Crystal record: Re3S4SeTe (Cm)

Re3S4SeTe was built from Mo3S4SeTe (Cm; itself made from MoS2 by substitution) by replacing Mo by Re.

Our DFT code relaxed the cell in r2SCAN+D3(BJ), with our DFT code's soft PAW datasets, plane waves to 500 eV, Gaussian smearing of 0.1 eV. That geometry also served for the hybrid HSE06+D3(BJ) (our DFT code) and LDA (VASP). A copy was also relaxed with rVV10 (our DFT code).

Computing times, on virtual CPUs of a shared AMD EPYC server
Method | k-points | One run
r2SCAN+D3(BJ) (our DFT code) | 10×10×10 | 2 min on 4 CPUs
r2SCAN+D3(BJ) (VASP) | 10×10×10 | not given
rVV10 (our DFT code) | 10×10×10 | 2.6 min on 2 CPUs
LDA (VASP) | 10×10×10 | not given
SCAN (VASP) | 10×10×10 | not given
TASK (VASP) | 10×10×10 | not given
HSE06+D3(BJ) (our DFT code) | 10×10×10 | 2 min on 16 CPUs
One run is the wall time to compute the 9-atom cell from scratch, at fixed geometry with those k-points, plus any analysis of its bands, orbitals and charges, which differs between methods.

The formation energy's elemental references include the S8 molecule. HSE06+D3(BJ) tends to make a metal's bands too wide and its moments too large, so a GGA is often nearer to measurement. The density of states is a broadened average over interpolated bands, and can be 20% or more from the value at the Fermi level itself.

data_Re3S4SeTe
_symmetry_space_group_name_H-M 'Cm'
_symmetry_Int_Tables_number 8
_cell_length_a 12.79
_cell_length_b 3.203
_cell_length_c 9.909
_cell_angle_alpha 90
_cell_angle_beta 120.96
_cell_angle_gamma 90
loop_
_atom_site_label
_atom_site_fract_x
_atom_site_fract_y
_atom_site_fract_z
S1 0.1908 0 0.1886
S2 0.8951 0 0.5369
S3 0.6818 0 0.5987
S4 0.3298 0 0.9081
Se1 0.5732 0 0.8571
Re1 0.981 0 0.9601
Re2 0.685 0 0.3674
Re3 0.3435 0 0.6769
Te1 0.9839 0 0.2403

Formation energy (eV/atom): r2SCAN+D3(BJ) gives −0.354, rVV10 gives −0.265
Volume per atom (Å³): r2SCAN+D3(BJ) gives 19.34, rVV10 gives 20.08
Density of states within 0.4 eV of E_F (states/eV per atom): r2SCAN+D3(BJ) gives 0.37, HSE06+D3(BJ) gives 0.21, rVV10 gives 0.47, LDA gives 0.44

It has no band gap in r2SCAN+D3(BJ). It has none in HSE06+D3(BJ) either.